Relaxed structures: Ga4TeSe3

One point defect at a time was put into Ga4TeSe3: Ga vacancy (site 1 of 4); Te-on-Se antisite (site 3 of 3); Te vacancy. The perfect cell has 32 atoms. Its lattice was held, and the atoms relaxed.

A neutral Ga vacancy (site 1 of 4) in Ga4TeSe3 (P3m1), 32-atom cell, relaxed in PBE+D3(BJ) (GPAW):
31
Lattice="7.7123 0 0 -3.8561 6.679 0 0 0 16.1209" pbc="T T T"
Se 5.481 0.834 1.593
Se 3.772 4.376 1.723
Se 1.541 0.994 2.132
Se -0.117 3.916 2.388
Ga 3.739 2.072 2.715
Ga 1.812 5.465 2.881
Ga -2.058 5.364 3.081
Ga 0.279 2.064 4.108
Ga 3.961 2.431 5.13
Ga 1.95 5.704 5.333
Ga -1.856 5.729 5.499
Se 6.184 1.472 5.81
Se 1.834 1.495 6.07
Se 3.874 4.552 6.482
Se 0.086 4.827 6.602
Se 0.021 2.221 9.625
Se 3.883 2.219 9.643
Se -1.902 5.567 9.643
Se 1.962 5.564 9.657
Ga 1.945 1.115 10.791
Ga 5.815 1.114 10.801
Ga 0.025 4.443 10.781
Ga 3.891 4.449 10.795
Ga 0.018 4.429 13.241
Ga 3.886 4.435 13.247
Ga 1.934 1.11 13.253
Ga 5.811 1.105 13.261
Te 1.95 5.541 14.64
Te 0.016 2.218 14.683
Te 3.871 2.211 14.653
Te -1.901 5.556 14.658

A neutral Te-on-Se antisite (site 3 of 3) in Ga4TeSe3 (P3m1), 32-atom cell, relaxed in PBE+D3(BJ) (GPAW):
{"group": "P3m1", "cell": {"a": 7.712, "c": 16.121}, "sites": [["Ga", "1a", 0, 0, 0.6683], ["Ga", "1a", 0, 0, 0.8197], ["Ga", "1b", "1/3", "2/3", 0.1758], ["Ga", "1b", "1/3", "2/3", 0.3281], ["Ga", "3d", 0.001, 0.5005, 0.82], ["Ga", "3d", 0.0013, 0.5006, 0.6685], ["Ga", "3d", 0.3356, 0.1678, 0.1754], ["Ga", "3d", 0.3406, 0.1703, 0.3272], ["Se", "1a", 0, 0, 0.1057], ["Se", "1b", "1/3", "2/3", 0.596], ["Se", "3d", 0.0009, 0.5004, 0.1036], ["Se", "3d", 0.3344, 0.1672, 0.5975], ["Se", "3d", 0.5002, 0.0004, 0.3991], ["Te", "1a", 0, 0, 0.4105], ["Te", "1b", "1/3", "2/3", 0.9062], ["Te", "3d", 0.3333, 0.1667, 0.9052]]}

A neutral Te vacancy in Ga4TeSe3 (P3m1), 32-atom cell, relaxed in PBE+D3(BJ) (GPAW):
{"group": "P3m1", "cell": {"a": 7.712, "c": 16.121}, "sites": [["Ga", "1a", 0, 0, 0.1768], ["Ga", "1a", 0, 0, 0.3291], ["Ga", "1c", "2/3", "1/3", 0.6707], ["Ga", "1c", "2/3", "1/3", 0.8217], ["Ga", "3d", 0.0002, 0.5001, 0.3278], ["Ga", "3d", 0.1421, 0.2842, 0.8228], ["Ga", "3d", 0.1613, 0.3226, 0.6689], ["Ga", "3d", 0.5, 0.0001, 0.1752], ["Se", "1a", 0, 0, 0.589], ["Se", "1c", "2/3", "1/3", 0.104], ["Se", "1c", "2/3", "1/3", 0.399], ["Se", "3d", 0.0013, 0.5006, 0.6008], ["Se", "3d", 0.1659, 0.3317, 0.1041], ["Se", "3d", 0.1672, 0.3344, 0.3994], ["Te", "3d", 0.0045, 0.5022, 0.9028]]}
